Relaxed structures: Al2GaPAs2

Films of Al2GaPAs2 with (100) faces were cut to different thicknesses. Each has the bulk's composition, and bare surfaces. Indices refer to the conventional cell of the ordered crystal (Imm2). On the tetragonal axes of the simpler crystal in which P and As aren't told apart, (100) is of the type {100}. The in-plane lattice was held at the bulk's, and all atoms relaxed.

The (100) surface of Al2GaPAs2 (Imm2), 4.0 Å film, relaxed in PBEsol (VASP):
12
Lattice="16.7841 0 0 0 3.9641 0 0 0 14.9803" pbc="T T F"
As 13.039 0 5.801
As 6.914 0 6.129
Ga 8.064 1.982 6.915
Al 13.794 1.982 6.983
P 1.714 0 7.052
Al 11.024 0 7.092
Al 2.632 1.982 7.888
P 10.106 1.982 7.928
Al 5.401 0 7.997
Ga 16.456 0 8.066
As 15.306 1.982 8.851
As 4.647 1.982 9.179

The (100) surface of Al2GaPAs2 (Imm2), 5.9 Å film, relaxed in PBEsol (VASP):
18
Lattice="16.7841 0 0 0 3.9641 0 0 0 16.9605" pbc="T T F"
As 7.024 0 6.249
As 12.51 0 6.243
P 1.395 0 6.343
Al 2.534 1.982 6.872
Ga 8.244 1.982 6.913
Al 13.742 1.982 6.874
Ga 0.305 0 8.48
Al 5.884 0 8.48
Al 11.383 0 8.48
As 4.393 1.982 8.48
P 10.008 1.982 8.48
As 15.602 1.982 8.48
Ga 8.244 1.982 10.047
Al 2.534 1.982 10.089
Al 13.742 1.982 10.087
P 1.395 0 10.618
As 7.024 0 10.712
As 12.51 0 10.718

The (100) surface of Al2GaPAs2 (Imm2), 7.9 Å film, relaxed in PBEsol (VASP):
24
Lattice="16.7841 0 0 0 3.9641 0 0 0 18.9408" pbc="T T F"
As 7.111 0 6.225
P 1.362 0 6.302
As 12.461 0 6.257
Al 2.449 1.982 6.934
Al 13.632 1.982 7.006
Ga 8.233 1.982 7.053
Ga 0.18 0 8.344
Al 5.788 0 8.305
Al 11.289 0 8.423
As 4.334 1.982 8.461
As 15.521 1.982 8.529
P 9.953 1.982 8.62
P 1.561 0 10.321
As 7.129 0 10.412
As 12.726 0 10.48
Al 2.897 1.982 10.518
Ga 8.572 1.982 10.596
Al 14.18 1.982 10.636
Al 5.24 0 11.935
Ga 16.625 0 11.888
Al 10.841 0 12.006
P 9.754 1.982 12.638
As 4.069 1.982 12.683
As 15.503 1.982 12.716

The (100) surface of Al2GaPAs2 (Imm2), 9.9 Å film, relaxed in PBEsol (VASP):
30
Lattice="16.7841 0 0 0 3.9641 0 0 0 20.9211" pbc="T T F"
As 7.009 0 6.249
As 12.464 0 6.23
P 1.327 0 6.371
Al 2.426 1.982 6.947
Ga 8.16 1.982 7.018
Al 13.642 1.982 6.951
Ga 0.189 0 8.449
Al 5.759 0 8.381
Al 11.266 0 8.389
As 4.314 1.982 8.459
P 9.936 1.982 8.52
As 15.53 1.982 8.47
P 1.496 0 10.461
As 7.106 0 10.461
As 12.627 0 10.461
Al 2.859 1.982 10.461
Ga 8.565 1.982 10.461
Al 14.085 1.982 10.461
P 9.936 1.982 12.401
Ga 0.189 0 12.472
Al 5.759 0 12.54
Al 11.266 0 12.532
As 4.314 1.982 12.463
As 15.53 1.982 12.451
Ga 8.16 1.982 13.903
Al 2.426 1.982 13.974
Al 13.642 1.982 13.97
P 1.327 0 14.55
As 7.009 0 14.672
As 12.464 0 14.691
